Relaxed structures: KAgHfF6

One point defect at a time was put into KAgHfF6: Ag interstitial; He interstitial. The perfect cell has 27 atoms. Its lattice was held, and the atoms relaxed.

KAgHfF6 (P312), relaxed in r2SCAN (VASP):
{"group": "P312", "cell": {"a": 6.035, "c": 5.131}, "sites": [["Ag", "1d", "1/3", "2/3", 0.5], ["F", "6l", 0.3949, 0.057, 0.718], ["Hf", "1f", "2/3", "1/3", 0.5], ["K", "1a", 0, 0, 0]]}

KAgHfF6 (P312), relaxed in PBEsol (GPAW):
{"group": "P312", "cell": {"a": 5.989, "c": 5.341}, "sites": [["Ag", "1d", "1/3", "2/3", 0.5], ["F", "6l", 0.3909, 0.0547, 0.713], ["Hf", "1f", "2/3", "1/3", 0.5], ["K", "1a", 0, 0, 0]]}

A neutral Ag interstitial in KAgHfF6 (P312), 27-atom cell, spin-polarized, relaxed in r2SCAN (VASP):
{"group": "R3", "cell": {"a": 10.452, "c": 15.394}, "sites": [["Ag", "3a", 0, 0, 0.1621], ["Ag", "3a", 0, 0, 0.3325], ["Ag", "3a", 0, 0, 0.5549], ["Ag", "3a", 0, 0, 0.8502], ["F", "9b", 0.0385, 0.2043, 0.7431], ["F", "9b", 0.0703, 0.2368, 0.0837], ["F", "9b", 0.0816, 0.2112, 0.4325], ["F", "9b", 0.1731, 0.4065, 0.237], ["F", "9b", 0.1741, 0.3704, 0.8902], ["F", "9b", 0.1945, 0.4131, 0.5647], ["Hf", "9b", 0.0107, 0.3365, 0.4928], ["K", "9b", 0.0045, 0.6604, 0.344]]}

A neutral Ag interstitial in KAgHfF6 (P312), 27-atom cell, spin-polarized, relaxed in PBEsol (GPAW):
{"group": "R3", "cell": {"a": 10.373, "c": 16.023}, "sites": [["Ag", "3a", 0, 0, 0.1777], ["Ag", "3a", 0, 0, 0.3417], ["Ag", "3a", 0, 0, 0.5227], ["Ag", "3a", 0, 0, 0.8422], ["F", "9b", 0.0668, 0.221, 0.7501], ["F", "9b", 0.0772, 0.23, 0.0923], ["F", "9b", 0.0886, 0.2312, 0.4257], ["F", "9b", 0.1775, 0.3848, 0.8981], ["F", "9b", 0.1787, 0.4179, 0.2335], ["F", "9b", 0.1939, 0.4178, 0.5626], ["Hf", "9b", 0.0058, 0.3386, 0.4943], ["K", "9b", 0.0021, 0.658, 0.3365]]}

A neutral He interstitial in KAgHfF6 (P312), 27-atom cell, relaxed in r2SCAN (VASP):
{"group": "R32", "cell": {"a": 10.452, "c": 15.394}, "sites": [["Ag", "3a", 0, 0, 0], ["Ag", "6c", 0, 0, 0.3198], ["F", "18f", 0.0825, 0.2348, 0.9239], ["F", "18f", 0.0876, 0.511, 0.9249], ["F", "18f", 0.0937, 0.523, 0.2673], ["He", "3b", 0, 0, 0.5], ["Hf", "9d", 0, 0.3309, 0], ["K", "9e", 0, 0.6666, 0.5]]}

A neutral He interstitial in KAgHfF6 (P312), 27-atom cell, relaxed in PBEsol (GPAW):
{"group": "R32", "cell": {"a": 10.373, "c": 16.023}, "sites": [["Ag", "3a", 0, 0, 0], ["Ag", "6c", 0, 0, 0.3256], ["F", "18f", 0.0875, 0.2369, 0.9272], ["F", "18f", 0.0905, 0.5153, 0.9277], ["F", "18f", 0.0935, 0.5219, 0.2658], ["He", "3b", 0, 0, 0.5], ["Hf", "9d", 0, 0.3318, 0], ["K", "9e", 0, 0.6668, 0.5]]}
